Relaxed structures: Sr3Sn12PSe14

A second P atom was put on Se sites at different distances from the first, in P-doped SrSn4Se5. All runs used one cell of 30 atoms, in which the atoms and the lattice relaxed.

Sr3Sn12PSe14 (C2), relaxed in r2SCAN:
{"group": "C2", "cell": {"a": 7.401, "b": 21.676, "c": 10.437, "beta": 90.3}, "sites": [["P", "2b", 0, 0.9399, 0.5], ["Se", "2b", 0, 0.1381, 0.5], ["Se", "2b", 0, 0.3375, 0.5], ["Se", "2b", 0, 0.535, 0.5], ["Se", "2b", 0, 0.7301, 0.5], ["Se", "4c", 0.1641, 0.6389, 0.1632], ["Se", "4c", 0.1646, 0.2305, 0.1669], ["Se", "4c", 0.1676, 0.8397, 0.1693], ["Se", "4c", 0.1681, 0.0341, 0.1667], ["Se", "4c", 0.169, 0.4384, 0.1666], ["Sn", "2a", 0, 0.1296, 0], ["Sn", "2a", 0, 0.5315, 0], ["Sn", "2a", 0, 0.728, 0], ["Sn", "2a", 0, 0.9335, 0], ["Sn", "4c", 0.1581, 0.0257, 0.6555], ["Sn", "4c", 0.1627, 0.6299, 0.6666], ["Sn", "4c", 0.1646, 0.2288, 0.6677], ["Sn", "4c", 0.1886, 0.4318, 0.6569], ["Sr", "2a", 0, 0.3338, 0], ["Sr", "4c", 0.1667, 0.8336, 0.6659]]}

Sr3Sn12PSe14 (C2), relaxed in PBEsol:
{"group": "C2", "cell": {"a": 7.319, "b": 21.321, "c": 10.324, "beta": 90.21}, "sites": [["P", "2a", 0, 0.2732, 0], ["Se", "2a", 0, 0.0635, 0], ["Se", "2a", 0, 0.4698, 0], ["Se", "2a", 0, 0.668, 0], ["Se", "2a", 0, 0.8663, 0], ["Se", "4c", 0.1657, 0.97, 0.6648], ["Se", "4c", 0.166, 0.5637, 0.6672], ["Se", "4c", 0.1669, 0.1693, 0.6681], ["Se", "4c", 0.1672, 0.7717, 0.6671], ["Se", "4c", 0.1673, 0.3662, 0.6667], ["Sn", "2b", 0, 0.0632, 0.5], ["Sn", "2b", 0, 0.2666, 0.5], ["Sn", "2b", 0, 0.4638, 0.5], ["Sn", "2b", 0, 0.8674, 0.5], ["Sn", "4c", 0.1579, 0.3614, 0.1562], ["Sn", "4c", 0.1637, 0.9641, 0.1672], ["Sn", "4c", 0.166, 0.5643, 0.1675], ["Sn", "4c", 0.1864, 0.7663, 0.1572], ["Sr", "2b", 0, 0.6677, 0.5], ["Sr", "4c", 0.1661, 0.1683, 0.1654]]}

Sr3Sn12P2Se13 (P1), close pair, relaxed in r2SCAN:
30
Lattice="4.3325 6.0663 0.0255 -8.5488 5.9838 0.0276 -2.1678 -2.9861 10.705" pbc="T T T"
Se -4.082 2.985 0.032
Sr -4.238 6.005 0.059
Sr 0.06 6.041 0.056
Se -4.358 9.026 0.065
Sn -2.185 2.943 2.177
Se -6.463 5.747 2.246
Se -2.06 5.743 2.276
P 2.204 5.833 2.359
Sn -6.211 9.148 2.371
Sn -2.207 9.062 2.366
Sn -0.169 -0.12 4.155
Se -4.31 2.905 4.222
Sn 0.211 5.972 4.211
Se 0.085 2.874 4.315
P -4.223 9.019 4.289
Sn -4.242 6.205 4.45
Sn -6.572 2.997 6.309
Sn -6.361 9.003 6.332
Se -2.084 0.202 6.402
Sn -2.111 3 6.377
Se -6.288 6.205 6.498
Se -2.265 6.287 6.461
Se -8.541 3.218 8.52
Se -4.252 3.235 8.513
Se -0.007 3.252 8.483
Sn -4.286 6.037 8.538
Sn -4.275 0.002 8.632
Sn -0.042 0.028 8.622
Se -2.187 0.026 10.589
Sr 2.138 3.076 10.728

Sr3Sn12P2Se13 (P1), close pair, relaxed in PBEsol:
30
Lattice="4.2723 5.9687 0.0467 -8.3683 5.8435 0.055 -2.1429 -2.8963 10.5884" pbc="T T T"
Se -4.122 2.91 0.072
Sr -4.148 5.876 0.067
Sr 0.078 5.917 0.085
Sr 4.246 5.967 0.052
Se -4.153 8.845 0.117
Sn -2.078 2.808 2.141
Se -6.295 5.732 2.266
Se -2.036 5.734 2.292
P 2.176 5.839 2.332
Sn -2.103 8.857 2.317
Sn -6.103 8.959 2.341
Sn -0.133 -0.124 4.122
Sn 0.192 5.897 4.207
Se -4.209 2.906 4.255
Se 0.059 2.888 4.276
P -4.126 8.838 4.299
Sn -4.146 6.017 4.363
Sn -6.406 2.966 6.226
Sn -2.077 3.019 6.347
Sn -6.168 8.872 6.296
Se -2.082 0.152 6.394
Se -2.116 6.105 6.431
Se -6.231 6.03 6.465
Se -8.394 3.097 8.445
Se -4.176 3.126 8.442
Se 0.005 3.182 8.422
Sn -4.225 0.065 8.517
Sn -0.017 0.099 8.477
Sn -4.173 5.97 8.496
Se -2.151 0.059 10.589

Sr3Sn12P2Se13 (P1), far pair, relaxed in r2SCAN:
30
Lattice="4.2631 6.074 -0.011 -8.4787 6.0391 -0.0241 -2.1202 -3.0647 10.8496" pbc="T T T"
Sr -4.219 6.023 -0.012
Sr -4.221 12.095 -0.019
Se -4.143 2.983 0.158
Se 0 3.002 0.194
Se -4.248 9.056 0.164
Sn -2.107 2.806 2.102
Sn 2.112 3.159 2.109
Sn -2.112 9.038 2.086
Se -2.056 6.235 2.24
Se -6.365 6.244 2.287
P 2.141 6.151 2.317
Sn 0.125 6.083 4.131
Sn -0.147 0.031 4.213
Se -4.262 3.312 4.398
Se 0.053 3.278 4.411
Sn -4.421 6.093 4.426
Se -4.18 9.311 4.359
Sn -6.345 3.257 6.325
Sn -2.117 3.091 6.407
Sn -6.346 9.001 6.409
Se -2.073 -0.218 6.623
P -6.283 5.967 6.568
Se -2.152 5.901 6.659
Sn -8.344 5.964 8.363
Sn -4.341 6.021 8.439
Sn -4.262 -0.035 8.568
Se -8.492 2.688 8.605
Se -4.215 2.687 8.604
Se 0.061 2.677 8.556
Sr -2.076 2.973 10.82

Sr3Sn12P2Se13 (P1), far pair, relaxed in PBEsol:
30
Lattice="4.2471 5.9692 -0.001 -8.3315 5.854 0.0024 -2.1264 -2.9844 10.645" pbc="T T T"
Sr -0.008 0.005 0.045
Se 0.012 2.962 0.046
Sr -4.131 5.883 0.047
Sr 0.082 5.92 0.035
Se -4.134 2.913 0.06
Se -4.12 8.86 0.066
Sn -2.072 2.792 2.076
Sn 2.13 3.15 2.096
Sn -2.021 8.848 2.109
Se -6.247 5.895 2.258
Se -2.012 5.923 2.251
P 2.162 5.968 2.308
Sn -0.082 0.009 4.214
Sn 0.167 5.932 4.152
Se -4.177 2.961 4.271
Se 0.04 2.976 4.277
Se -4.108 8.876 4.254
Sn -4.246 5.889 4.393
Sn -6.262 3.047 6.324
Sn -2.062 2.97 6.328
Sn -6.227 8.689 6.327
P -6.22 5.866 6.437
Se -2.076 -0.03 6.454
Se -2.089 5.917 6.468
Sn -8.238 5.833 8.332
Sn -4.244 5.91 8.32
Se 0.045 2.932 8.431
Sn -4.2 -0.018 8.468
Se -8.354 2.862 8.463
Se -4.171 2.9 8.453
